Crystal record: YPt2In (P21/m)

The starting structure is a calculated one from the Alexandria database (agm005702375).

The geometry is from r2SCAN (our DFT code, 500 eV cutoff) under symmetry constraints. Values from PBEsol (our DFT code) and the machine-learned potential PET-MAD-S 1.6 follow a separate relaxation.

Computing times, on virtual CPUs of a shared AMD EPYC server
Method | k-points | One run
r2SCAN (our DFT code) | 7×8×6 | 2.6 min on 1 CPU
r2SCAN (VASP) | 7×8×6 | not given
PBEsol (our DFT code) | 7×8×6 | 83 s on 1 CPU
r2SCAN+SOC (our DFT code) | 7×8×6 | 2.3 min on 4 CPUs
HSE06 (our DFT code) | 7×8×6 | 1.7 min on 16 CPUs
PET-MAD-S 1.6 | n/a | under 1 s on 1 CPU
One run is the wall time to compute the 8-atom cell from scratch, at fixed geometry with those k-points, plus any analysis of its bands, orbitals and charges, which differs between methods.

The density of states is a broadened average over interpolated bands, and can be 20% or more from the value at the Fermi level itself.

The crystal is monoclinic (P21/m). Its primitive cell in JSON:
{"lattice_angstrom": [[5.6801, 0.0, 0.0166], [0.0, 4.3334, 0.0], [-2.406, 0.0, 6.5574]], "species": ["Y", "Y", "In", "In", "Pt", "Pt", "Pt", "Pt"], "fractional": [[0.228, 0.75, 0.429], [0.772, 0.25, 0.571], [0.1715, 0.75, 0.9109], [0.8285, 0.25, 0.0891], [0.6574, 0.75, 0.8229], [0.3426, 0.25, 0.1771], [0.6713, 0.75, 0.2633], [0.3287, 0.25, 0.7367]]}

Property | r2SCAN | PBEsol | PET-MAD-S 1.6
Formation energy (eV/atom) | −1.043 | −0.915 | −1.030
Volume per atom (Å³) | 20.20 | 19.66 | 20.22
Bulk modulus (GPa) | n/a | 130 | 114
Density of states at E_F (states/eV per atom) | 0.48 | 0.52 | n/a
Shear modulus (GPa) | n/a | 35 | 36
Debye temperature from elasticity (K) | n/a | 209 | 213
Highest phonon at Γ (cm⁻¹) | n/a | 179 | 178

It has no band gap in r2SCAN. It has none in HSE06 either. With 9×11×7 k-points in place of 7×8×6, r2SCAN gives a density of states at E_F of 0.43 states/eV per atom.

At 0 K, PBEsol finds no imaginary vibration at the zone centre.